Monoclinic GdMoO4Cl from first principles

The starting structure is Materials Project mp-559032.

Method
VASP relaxed the atoms and the lattice in PBE+U, with PBE PAW potentials (O, Cl, Mo_pv, Gd), a 520 eV cutoff, Gaussian smearing of 0.05 eV, U = 4.38 eV on Mo d, U = 6 eV on Gd f and 4×4×4 k-points along the computed cell's own vectors. The spins are collinear and spin–orbit coupling is left out, so no moment has an orbital part. An atom's moment is the part within a sphere round it, so the atoms' moments needn't add up to the cell's. In a test, a search of spin orders like the one below ended with antiparallel spins for three in four known antiferromagnets, and with parallel ones for seven in eight ferromagnets.

Computing times, on virtual CPUs of a shared Intel Xeon server
Method | k-points | Work | Runs | Total CPU time
PBE+U (VASP) | 4×4×4 | 1 cell of 14 atoms, relaxed | 5 | 8.4 h
A total includes any relaxation, mostly from another method's geometry, and further runs for band edges, spin states, other properties or references, whose cells and meshes can differ.

The PBE+U formation energy is against the pure elements, each relaxed by the same method but with no U on Mo. It includes the fitted corrections of Wang et al. (2021) that the Materials Project uses: −0.687 eV for each O, −0.614 eV for each Cl and −3.202 eV for each Mo. In a test on known compounds, such values lay typically 0.05 eV per atom from measured enthalpies, and over 0.18 in one case of ten. It doesn't show whether the crystal is stable against other compounds.

Results
Net spin moment of the 14-atom cell: PBE+U gives 14.00 μB
Formation energy: PBE+U gives −2.728 eV/atom
Volume: PBE+U gives 18.27 Å³ per atom

In PBE+U the state given has parallel spins, and a gap at the computed k-points. Its spins started with sizes of 1 μB on Mo and 7 μB on Gd. The crystal was first relaxed from a start with parallel spins, and two other patterns of signs were then tried at that geometry. The first state is the one given. The nearest other had antiparallel spins that cancel, and lay within 1 meV per atom of Gd of it, above or below. So small a difference leaves the true order open. The relaxation kept the symmetry of the atoms and their starting spins. Any distortions of under 0.02 Å were then averaged out.

Structure
The crystal is monoclinic (C2/m). Its 14-atom cell in fractional coordinates:
a, b, c = 6.369, 6.369, 6.968 Å; α, β, γ = 103.68°, 103.68°, 71.08°
O 0.7075 0.7075 0.5289
O 0.1157 0.4902 0.8475
O 0.2925 0.2925 0.4711
O 0.8843 0.5098 0.1525
O 0.5098 0.8843 0.1525
O 0.4615 0.4615 0.208
O 0.4902 0.1157 0.8475
O 0.5385 0.5385 0.792
Cl 0.988 0.988 0.2331
Cl 0.012 0.012 0.7669
Mo 0.3619 0.3619 0.7315
Mo 0.6381 0.6381 0.2685
Gd 0.7778 0.7778 0.8844
Gd 0.2222 0.2222 0.1156

Spin moments in μB, in the same order of atoms:
PBE+U: −0.01 −0.01 −0.01 −0.01 −0.01 −0.01 −0.01 −0.01 −0.02 −0.02 0.00 0.00 6.84 6.84